Relaxed structures: La4PtSeS2

In La4PtSeS2, one S atom in 8 (site 1 of 2) was replaced by N, P or Br. All runs used one cell of 32 atoms, in which the atoms and the lattice relaxed.

La4PtSeS2 (P2/m), relaxed in HSE06:
{"group": "P2/m", "cell": {"a": 7.393, "b": 4.155, "c": 7.438, "beta": 110.18}, "sites": [["La", "2m", 0.2649, 0, 0.7519], ["La", "2n", 0.2443, 0.5, 0.2388], ["Pt", "1a", 0, 0, 0], ["S", "1e", 0.5, 0.5, 0], ["S", "1g", 0.5, 0, 0.5], ["Se", "1f", 0, 0.5, 0.5]]}

N substituting for S (site 1 of 2) in La4PtSeS2 (P2/m), 1 in 8, relaxed in r2SCAN:
{"group": "C2/m", "cell": {"a": 14.715, "b": 16.569, "c": 8.489, "beta": 124.65}, "sites": [["La", "4i", 0.2357, 0, 0.2283], ["La", "4i", 0.2466, 0.5, 0.2427], ["La", "8j", 0.0046, 0.3737, 0.2486], ["La", "8j", 0.0046, 0.1138, 0.226], ["La", "8j", 0.2484, 0.2513, 0.2398], ["N", "2a", 0, 0, 0], ["Pt", "8j", 0.2496, 0.3757, 0.999], ["S", "2b", 0, 0.5, 0], ["S", "4g", 0, 0.2488, 0], ["S", "8j", 0.2498, 0.3746, 0.5015], ["Se", "2c", 0, 0, 0.5], ["Se", "2d", 0, 0.5, 0.5], ["Se", "4h", 0, 0.243, 0.5]]}

N substituting for S (site 1 of 2) in La4PtSeS2 (P2/m), 1 in 8, relaxed in PBEsol:
{"group": "C2/m", "cell": {"a": 14.474, "b": 16.35, "c": 8.391, "beta": 125.09}, "sites": [["La", "4i", 0.2331, 0, 0.2304], ["La", "4i", 0.2464, 0.5, 0.2483], ["La", "8j", 0.0042, 0.1147, 0.2273], ["La", "8j", 0.0047, 0.3738, 0.2494], ["La", "8j", 0.2479, 0.251, 0.2452], ["N", "2a", 0, 0, 0], ["Pt", "8j", 0.2496, 0.3756, 0.9997], ["S", "2b", 0, 0.5, 0], ["S", "4g", 0, 0.249, 0], ["S", "8j", 0.2499, 0.1254, 0.498], ["Se", "2c", 0, 0, 0.5], ["Se", "2d", 0, 0.5, 0.5], ["Se", "4h", 0, 0.2427, 0.5]]}

N substituting for S (site 1 of 2) in La4PtSeS2 (P2/m), 1 in 8, relaxed in HSE06:
{"group": "C2/m", "cell": {"a": 14.698, "b": 16.504, "c": 8.444, "beta": 124.63}, "sites": [["La", "4i", 0.2369, 0, 0.2293], ["La", "4i", 0.2466, 0.5, 0.2428], ["La", "8j", 0.0058, 0.1135, 0.2269], ["La", "8j", 0.0061, 0.3735, 0.2497], ["La", "8j", 0.2484, 0.2512, 0.2401], ["N", "2a", 0, 0, 0], ["Pt", "8j", 0.2495, 0.3756, 0.999], ["S", "2b", 0, 0.5, 0], ["S", "4g", 0, 0.2485, 0], ["S", "8j", 0.25, 0.3746, 0.5019], ["Se", "2c", 0, 0, 0.5], ["Se", "2d", 0, 0.5, 0.5], ["Se", "4h", 0, 0.243, 0.5]]}

P substituting for S (site 1 of 2) in La4PtSeS2 (P2/m), 1 in 8, relaxed in r2SCAN:
{"group": "C2/m", "cell": {"a": 14.853, "b": 16.723, "c": 8.557, "beta": 124.91}, "sites": [["La", "4i", 0.2453, 0, 0.2359], ["La", "4i", 0.247, 0.5, 0.2402], ["La", "8j", 0.0047, 0.1245, 0.2452], ["La", "8j", 0.0048, 0.3755, 0.2466], ["La", "8j", 0.2472, 0.2499, 0.2388], ["P", "2a", 0, 0, 0], ["Pt", "8j", 0.2485, 0.3745, 0.0007], ["S", "2b", 0, 0.5, 0], ["S", "4g", 0, 0.2506, 0], ["S", "8j", 0.2497, 0.3746, 0.4999], ["Se", "2c", 0, 0, 0.5], ["Se", "2d", 0, 0.5, 0.5], ["Se", "4h", 0, 0.2508, 0.5]]}

P substituting for S (site 1 of 2) in La4PtSeS2 (P2/m), 1 in 8, relaxed in PBEsol:
{"group": "C2/m", "cell": {"a": 14.6, "b": 16.504, "c": 8.45, "beta": 125.26}, "sites": [["La", "4i", 0.2456, 0, 0.2421], ["La", "4i", 0.2467, 0.5, 0.2457], ["La", "8j", 0.0042, 0.125, 0.2457], ["La", "8j", 0.0048, 0.3755, 0.2467], ["La", "8j", 0.2468, 0.2498, 0.2447], ["P", "2a", 0, 0, 0], ["Pt", "8j", 0.2486, 0.3744, 0.0006], ["S", "2b", 0, 0.5, 0], ["S", "4g", 0, 0.2505, 0], ["S", "8j", 0.25, 0.1252, 0.4997], ["Se", "2c", 0, 0, 0.5], ["Se", "2d", 0, 0.5, 0.5], ["Se", "4h", 0, 0.2509, 0.5]]}

P substituting for S (site 1 of 2) in La4PtSeS2 (P2/m), 1 in 8, relaxed in HSE06:
{"group": "C2/m", "cell": {"a": 14.822, "b": 16.661, "c": 8.51, "beta": 124.85}, "sites": [["La", "4i", 0.2451, 0, 0.2359], ["La", "4i", 0.247, 0.5, 0.2402], ["La", "8j", 0.0062, 0.1246, 0.2464], ["La", "8j", 0.0064, 0.3756, 0.2479], ["La", "8j", 0.2471, 0.2498, 0.2389], ["P", "2a", 0, 0, 0], ["Pt", "8j", 0.2485, 0.3744, 0.0008], ["S", "2b", 0, 0.5, 0], ["S", "4g", 0, 0.2506, 0], ["S", "8j", 0.2498, 0.3746, 0.4999], ["Se", "2c", 0, 0, 0.5], ["Se", "2d", 0, 0.5, 0.5], ["Se", "4h", 0, 0.2509, 0.5]]}

Br substituting for S (site 1 of 2) in La4PtSeS2 (P2/m), 1 in 8, relaxed in r2SCAN:
{"group": "C2/m", "cell": {"a": 14.839, "b": 16.732, "c": 8.552, "beta": 124.66}, "sites": [["Br", "2a", 0, 0, 0], ["La", "4i", 0.2458, 0.5, 0.754], ["La", "4i", 0.248, 0.5, 0.2363], ["La", "8j", 0.0048, 0.3753, 0.2448], ["La", "8j", 0.0056, 0.1302, 0.2569], ["La", "8j", 0.2464, 0.2491, 0.238], ["Pt", "8j", 0.2482, 0.1248, 0.9997], ["S", "2b", 0, 0.5, 0], ["S", "4g", 0, 0.2501, 0], ["S", "8j", 0.2496, 0.3753, 0.4983], ["Se", "2c", 0, 0, 0.5], ["Se", "2d", 0, 0.5, 0.5], ["Se", "4h", 0, 0.2537, 0.5]]}

Br substituting for S (site 1 of 2) in La4PtSeS2 (P2/m), 1 in 8, relaxed in PBEsol:
{"group": "C2/m", "cell": {"a": 14.567, "b": 16.508, "c": 8.432, "beta": 124.82}, "sites": [["Br", "2a", 0, 0, 0], ["La", "4i", 0.2463, 0.5, 0.7476], ["La", "4i", 0.2475, 0.5, 0.2419], ["La", "8j", 0.005, 0.3753, 0.245], ["La", "8j", 0.0063, 0.1297, 0.257], ["La", "8j", 0.2462, 0.2494, 0.243], ["Pt", "8j", 0.2481, 0.1246, 0], ["S", "2b", 0, 0.5, 0], ["S", "4g", 0, 0.25, 0], ["S", "8j", 0.2494, 0.3751, 0.4979], ["Se", "2c", 0, 0, 0.5], ["Se", "2d", 0, 0.5, 0.5], ["Se", "4h", 0, 0.2535, 0.5]]}

Br substituting for S (site 1 of 2) in La4PtSeS2 (P2/m), 1 in 8, relaxed in HSE06:
{"group": "C2/m", "cell": {"a": 14.797, "b": 16.675, "c": 8.501, "beta": 124.58}, "sites": [["Br", "2a", 0, 0, 0], ["La", "4i", 0.2455, 0.5, 0.7532], ["La", "4i", 0.2482, 0.5, 0.2369], ["La", "8j", 0.0062, 0.3752, 0.246], ["La", "8j", 0.0072, 0.1304, 0.2587], ["La", "8j", 0.2465, 0.2491, 0.2391], ["Pt", "8j", 0.2481, 0.1248, 0.9996], ["S", "2b", 0, 0.5, 0], ["S", "4g", 0, 0.2501, 0], ["S", "8j", 0.2495, 0.3754, 0.4981], ["Se", "2c", 0, 0, 0.5], ["Se", "2d", 0, 0.5, 0.5], ["Se", "4h", 0, 0.2538, 0.5]]}
